Relaxed structures: CaCu2As2

In CaCu2As2, one Cu atom in 12 (5-fold site) was replaced by Co, Zn or Ag. All runs used one cell of 30 atoms, in which the atoms and the lattice relaxed.

CaCu2As2 (Cmme), relaxed in r2SCAN:
{"group": "Cmme", "cell": {"a": 5.863, "b": 5.885, "c": 10.196}, "sites": [["As", "4b", 0.25, 0, 0.5], ["As", "4g", 0, 0.25, 0.8647], ["Ca", "4g", 0, 0.25, 0.2415], ["Cu", "4a", 0.25, 0, 0], ["Cu", "4g", 0, 0.25, 0.6329]]}

CaCu2As2 (Cmme), relaxed in PBEsol:
{"group": "Cmme", "cell": {"a": 5.806, "b": 5.823, "c": 10.163}, "sites": [["As", "4b", 0.25, 0, 0.5], ["As", "4g", 0, 0.25, 0.8654], ["Ca", "4g", 0, 0.25, 0.2404], ["Cu", "4a", 0.25, 0, 0], ["Cu", "4g", 0, 0.25, 0.6345]]}

CaCu2As2 (Cmme), relaxed in r2SCAN+rVV10:
{"group": "Cmme", "cell": {"a": 5.839, "b": 5.86, "c": 10.157}, "sites": [["As", "4b", 0.25, 0, 0.5], ["As", "4g", 0, 0.25, 0.8648], ["Ca", "4g", 0, 0.25, 0.2419], ["Cu", "4a", 0.25, 0, 0], ["Cu", "4g", 0, 0.25, 0.6331]]}

CaCu2As2 (Cmme), relaxed in HSE12:
{"group": "Cmme", "cell": {"a": 5.825, "b": 5.842, "c": 10.478}, "sites": [["As", "4b", 0.25, 0, 0.5], ["As", "4g", 0, 0.25, 0.1362], ["Ca", "4g", 0, 0.25, 0.7651], ["Cu", "4a", 0.25, 0, 0], ["Cu", "4g", 0, 0.25, 0.3626]]}

CaCu2As2 (Cmme), relaxed in HSE06:
{"group": "Cmme", "cell": {"a": 5.847, "b": 5.849, "c": 10.441}, "sites": [["As", "4b", 0.25, 0, 0.5], ["As", "4g", 0, 0.25, 0.136], ["Ca", "4g", 0, 0.25, 0.7635], ["Cu", "4a", 0.25, 0, 0], ["Cu", "4g", 0, 0.25, 0.3633]]}

Co substituting for Cu (5-fold site) in CaCu2As2 (Cmme), 1 in 12, relaxed in r2SCAN:
{"group": "Cmm2", "cell": {"a": 5.906, "b": 17.731, "c": 9.996}, "sites": [["As", "2a", 0, 0, 0.8499], ["As", "2b", 0, 0.5, 0.1328], ["As", "4c", 0.25, 0.25, 0.5029], ["As", "4e", 0, 0.1663, 0.1353], ["As", "4e", 0, 0.3349, 0.8674], ["As", "8f", 0.2427, 0.0812, 0.5037], ["Ca", "2a", 0, 0, 0.2513], ["Ca", "2b", 0, 0.5, 0.7542], ["Ca", "4e", 0, 0.1673, 0.7562], ["Ca", "4e", 0, 0.3342, 0.2455], ["Co", "2a", 0, 0, 0.6146], ["Cu", "2b", 0, 0.5, 0.3689], ["Cu", "4c", 0.25, 0.25, 0.0014], ["Cu", "4e", 0, 0.1669, 0.3707], ["Cu", "4e", 0, 0.3341, 0.6311], ["Cu", "8f", 0.2401, 0.0808, 0.9981]]}

Co substituting for Cu (5-fold site) in CaCu2As2 (Cmme), 1 in 12, relaxed in PBEsol:
{"group": "Cmm2", "cell": {"a": 5.845, "b": 17.539, "c": 9.969}, "sites": [["As", "2a", 0, 0, 0.8499], ["As", "2b", 0, 0.5, 0.1321], ["As", "4c", 0.25, 0.25, 0.5027], ["As", "4e", 0, 0.1663, 0.1345], ["As", "4e", 0, 0.335, 0.8683], ["As", "8f", 0.2439, 0.0814, 0.5039], ["Ca", "2a", 0, 0, 0.2509], ["Ca", "2b", 0, 0.5, 0.7549], ["Ca", "4e", 0, 0.1671, 0.7571], ["Ca", "4e", 0, 0.3342, 0.2442], ["Co", "2a", 0, 0, 0.6167], ["Cu", "2b", 0, 0.5, 0.3672], ["Cu", "4c", 0.25, 0.25, 0.0011], ["Cu", "4e", 0, 0.167, 0.3689], ["Cu", "4e", 0, 0.3339, 0.6331], ["Cu", "8f", 0.2399, 0.0806, 0.9982]]}

Co substituting for Cu (5-fold site) in CaCu2As2 (Cmme), 1 in 12, relaxed in r2SCAN+rVV10:
{"group": "Cmm2", "cell": {"a": 5.879, "b": 17.643, "c": 9.964}, "sites": [["As", "2a", 0, 0, 0.8498], ["As", "2b", 0, 0.5, 0.1328], ["As", "4c", 0.25, 0.25, 0.503], ["As", "4e", 0, 0.1663, 0.1352], ["As", "4e", 0, 0.3349, 0.8675], ["As", "8f", 0.2431, 0.0814, 0.5036], ["Ca", "2a", 0, 0, 0.2514], ["Ca", "2b", 0, 0.5, 0.7542], ["Ca", "4e", 0, 0.1673, 0.7563], ["Ca", "4e", 0, 0.3342, 0.2456], ["Co", "2a", 0, 0, 0.6149], ["Cu", "2b", 0, 0.5, 0.3685], ["Cu", "4c", 0.25, 0.25, 0.0013], ["Cu", "4e", 0, 0.167, 0.3703], ["Cu", "4e", 0, 0.3341, 0.6315], ["Cu", "8f", 0.24, 0.0807, 0.9981]]}

Co substituting for Cu (5-fold site) in CaCu2As2 (Cmme), 1 in 12, relaxed in HSE06:
{"group": "Cmm2", "cell": {"a": 5.835, "b": 17.498, "c": 10.367}, "sites": [["As", "2a", 0, 0, 0.8509], ["As", "2b", 0, 0.5, 0.1349], ["As", "4c", 0.25, 0.25, 0.5032], ["As", "4e", 0, 0.1665, 0.1366], ["As", "4e", 0, 0.3348, 0.865], ["As", "8f", 0.239, 0.0797, 0.5058], ["Ca", "2a", 0, 0, 0.2398], ["Ca", "2b", 0, 0.5, 0.759], ["Ca", "4e", 0, 0.1666, 0.7605], ["Ca", "4e", 0, 0.3333, 0.2391], ["Co", "2a", 0, 0, 0.6241], ["Cu", "2b", 0, 0.5, 0.3636], ["Cu", "4c", 0.25, 0.25, 0.0002], ["Cu", "4e", 0, 0.1658, 0.3652], ["Cu", "4e", 0, 0.3342, 0.6356], ["Cu", "8f", 0.2421, 0.0814, 0.9984]]}

Zn substituting for Cu (5-fold site) in CaCu2As2 (Cmme), 1 in 12, relaxed in r2SCAN:
{"group": "Cmm2", "cell": {"a": 5.926, "b": 17.753, "c": 10.156}, "sites": [["As", "2a", 0, 0, 0.8694], ["As", "2b", 0, 0.5, 0.1349], ["As", "4c", 0.25, 0.25, 0.5003], ["As", "4e", 0, 0.1666, 0.1346], ["As", "4e", 0, 0.3328, 0.8648], ["As", "8f", 0.2451, 0.4141, 0.4967], ["Ca", "2a", 0, 0, 0.2413], ["Ca", "2b", 0, 0.5, 0.761], ["Ca", "4e", 0, 0.1691, 0.7596], ["Ca", "4e", 0, 0.3327, 0.2416], ["Cu", "2b", 0, 0.5, 0.3681], ["Cu", "4c", 0.25, 0.25, 0.0004], ["Cu", "4e", 0, 0.1672, 0.3671], ["Cu", "4e", 0, 0.3331, 0.6327], ["Cu", "8f", 0.2458, 0.4152, 0.001], ["Zn", "2a", 0, 0, 0.6323]]}

Zn substituting for Cu (5-fold site) in CaCu2As2 (Cmme), 1 in 12, relaxed in PBEsol:
{"group": "Cmm2", "cell": {"a": 5.867, "b": 17.57, "c": 10.125}, "sites": [["As", "2a", 0, 0, 0.8713], ["As", "2b", 0, 0.5, 0.1343], ["As", "4c", 0.25, 0.25, 0.5003], ["As", "4e", 0, 0.1666, 0.134], ["As", "4e", 0, 0.3327, 0.8653], ["As", "8f", 0.2454, 0.4144, 0.4964], ["Ca", "2a", 0, 0, 0.2402], ["Ca", "2b", 0, 0.5, 0.7622], ["Ca", "4e", 0, 0.1689, 0.7606], ["Ca", "4e", 0, 0.3327, 0.2405], ["Cu", "2b", 0, 0.5, 0.3662], ["Cu", "4c", 0.25, 0.25, 0.0003], ["Cu", "4e", 0, 0.1673, 0.3656], ["Cu", "4e", 0, 0.3332, 0.6341], ["Cu", "8f", 0.2459, 0.4152, 0.001], ["Zn", "2a", 0, 0, 0.6345]]}

Zn substituting for Cu (5-fold site) in CaCu2As2 (Cmme), 1 in 12, relaxed in r2SCAN+rVV10:
{"group": "Cmm2", "cell": {"a": 5.899, "b": 17.675, "c": 10.118}, "sites": [["As", "2a", 0, 0, 0.8696], ["As", "2b", 0, 0.5, 0.135], ["As", "4c", 0.25, 0.25, 0.5003], ["As", "4e", 0, 0.1666, 0.1346], ["As", "4e", 0, 0.3328, 0.8648], ["As", "8f", 0.2452, 0.4142, 0.4968], ["Ca", "2a", 0, 0, 0.2416], ["Ca", "2b", 0, 0.5, 0.7605], ["Ca", "4e", 0, 0.1689, 0.7593], ["Ca", "4e", 0, 0.3327, 0.2417], ["Cu", "2b", 0, 0.5, 0.3679], ["Cu", "4c", 0.25, 0.25, 0.0004], ["Cu", "4e", 0, 0.1673, 0.3669], ["Cu", "4e", 0, 0.333, 0.633], ["Cu", "8f", 0.2458, 0.4152, 0.001], ["Zn", "2a", 0, 0, 0.6327]]}

Zn substituting for Cu (5-fold site) in CaCu2As2 (Cmme), 1 in 12, relaxed in HSE06:
{"group": "Cmm2", "cell": {"a": 5.91, "b": 17.684, "c": 10.385}, "sites": [["As", "2a", 0, 0, 0.8656], ["As", "2b", 0, 0.5, 0.1354], ["As", "4c", 0.25, 0.25, 0.5004], ["As", "4e", 0, 0.1664, 0.1354], ["As", "4e", 0, 0.3332, 0.8647], ["As", "8f", 0.2434, 0.4138, 0.4967], ["Ca", "2a", 0, 0, 0.2381], ["Ca", "2b", 0, 0.5, 0.7667], ["Ca", "4e", 0, 0.1693, 0.7651], ["Ca", "4e", 0, 0.3329, 0.2364], ["Cu", "2b", 0, 0.5, 0.3644], ["Cu", "4c", 0.25, 0.25, 0.0008], ["Cu", "4e", 0, 0.1674, 0.3636], ["Cu", "4e", 0, 0.333, 0.6369], ["Cu", "8f", 0.248, 0.4158, 0.0009], ["Zn", "2a", 0, 0, 0.6327]]}

Ag substituting for Cu (5-fold site) in CaCu2As2 (Cmme), 1 in 12, relaxed in r2SCAN:
{"group": "Cmm2", "cell": {"a": 5.878, "b": 17.673, "c": 10.355}, "sites": [["Ag", "2a", 0, 0, 0.6413], ["As", "2a", 0, 0, 0.8826], ["As", "2b", 0, 0.5, 0.1344], ["As", "4c", 0.25, 0.25, 0.5004], ["As", "4e", 0, 0.1681, 0.1357], ["As", "4e", 0, 0.3328, 0.8629], ["As", "8f", 0.2379, 0.4132, 0.491], ["Ca", "2a", 0, 0, 0.2366], ["Ca", "2b", 0, 0.5, 0.7682], ["Ca", "4e", 0, 0.1675, 0.7622], ["Ca", "4e", 0, 0.3332, 0.2395], ["Cu", "2b", 0, 0.5, 0.3621], ["Cu", "4c", 0.25, 0.25, 0.9992], ["Cu", "4e", 0, 0.1688, 0.3646], ["Cu", "4e", 0, 0.3337, 0.6337], ["Cu", "8f", 0.2432, 0.4132, 0.0035]]}

Ag substituting for Cu (5-fold site) in CaCu2As2 (Cmme), 1 in 12, relaxed in PBEsol:
{"group": "Cmm2", "cell": {"a": 5.823, "b": 17.489, "c": 10.308}, "sites": [["Ag", "2a", 0, 0, 0.6428], ["As", "2a", 0, 0, 0.8834], ["As", "2b", 0, 0.5, 0.1336], ["As", "4c", 0.25, 0.25, 0.5006], ["As", "4e", 0, 0.1681, 0.135], ["As", "4e", 0, 0.3327, 0.8633], ["As", "8f", 0.2403, 0.4138, 0.4912], ["Ca", "2a", 0, 0, 0.2356], ["Ca", "2b", 0, 0.5, 0.7694], ["Ca", "4e", 0, 0.1675, 0.7631], ["Ca", "4e", 0, 0.3333, 0.2389], ["Cu", "2b", 0, 0.5, 0.3606], ["Cu", "4c", 0.25, 0.25, 0.9992], ["Cu", "4e", 0, 0.1688, 0.3633], ["Cu", "4e", 0, 0.3341, 0.6347], ["Cu", "8f", 0.2433, 0.4131, 0.0035]]}

Ag substituting for Cu (5-fold site) in CaCu2As2 (Cmme), 1 in 12, relaxed in r2SCAN+rVV10:
{"group": "Cmm2", "cell": {"a": 5.853, "b": 17.594, "c": 10.313}, "sites": [["Ag", "2a", 0, 0, 0.6417], ["As", "2a", 0, 0, 0.8828], ["As", "2b", 0, 0.5, 0.1344], ["As", "4c", 0.25, 0.25, 0.5005], ["As", "4e", 0, 0.1681, 0.1356], ["As", "4e", 0, 0.3327, 0.8628], ["As", "8f", 0.2385, 0.4133, 0.4911], ["Ca", "2a", 0, 0, 0.2373], ["Ca", "2b", 0, 0.5, 0.7675], ["Ca", "4e", 0, 0.1674, 0.7616], ["Ca", "4e", 0, 0.3331, 0.2398], ["Cu", "2b", 0, 0.5, 0.3619], ["Cu", "4c", 0.25, 0.25, 0.9991], ["Cu", "4e", 0, 0.1688, 0.3644], ["Cu", "4e", 0, 0.3337, 0.6339], ["Cu", "8f", 0.2431, 0.4132, 0.0035]]}

Ag substituting for Cu (5-fold site) in CaCu2As2 (Cmme), 1 in 12, relaxed in HSE12:
{"group": "Cmm2", "cell": {"a": 5.824, "b": 17.63, "c": 10.629}, "sites": [["Ag", "2a", 0, 0, 0.6395], ["As", "2a", 0, 0, 0.8763], ["As", "2b", 0, 0.5, 0.1342], ["As", "4c", 0.25, 0.25, 0.5008], ["As", "4e", 0, 0.1679, 0.1369], ["As", "4e", 0, 0.3331, 0.8635], ["As", "8f", 0.232, 0.4128, 0.4909], ["Ca", "2a", 0, 0, 0.232], ["Ca", "2b", 0, 0.5, 0.776], ["Ca", "4e", 0, 0.1675, 0.7703], ["Ca", "4e", 0, 0.3337, 0.2328], ["Cu", "2b", 0, 0.5, 0.3563], ["Cu", "4c", 0.25, 0.25, 0.0002], ["Cu", "4e", 0, 0.1692, 0.3608], ["Cu", "4e", 0, 0.3336, 0.6397], ["Cu", "8f", 0.2477, 0.4143, 0.0031]]}

Ag substituting for Cu (5-fold site) in CaCu2As2 (Cmme), 1 in 12, relaxed in HSE06:
{"group": "Cmm2", "cell": {"a": 5.837, "b": 17.659, "c": 10.593}, "sites": [["Ag", "2a", 0, 0, 0.6402], ["As", "2a", 0, 0, 0.8775], ["As", "2b", 0, 0.5, 0.1341], ["As", "4c", 0.25, 0.25, 0.5008], ["As", "4e", 0, 0.168, 0.1366], ["As", "4e", 0, 0.3331, 0.8634], ["As", "8f", 0.2341, 0.4131, 0.4909], ["Ca", "2a", 0, 0, 0.2331], ["Ca", "2b", 0, 0.5, 0.7744], ["Ca", "4e", 0, 0.1676, 0.7684], ["Ca", "4e", 0, 0.3336, 0.2343], ["Cu", "2b", 0, 0.5, 0.3573], ["Cu", "4c", 0.25, 0.25, 0], ["Cu", "4e", 0, 0.1691, 0.3614], ["Cu", "4e", 0, 0.3338, 0.6386], ["Cu", "8f", 0.2471, 0.4141, 0.0032]]}
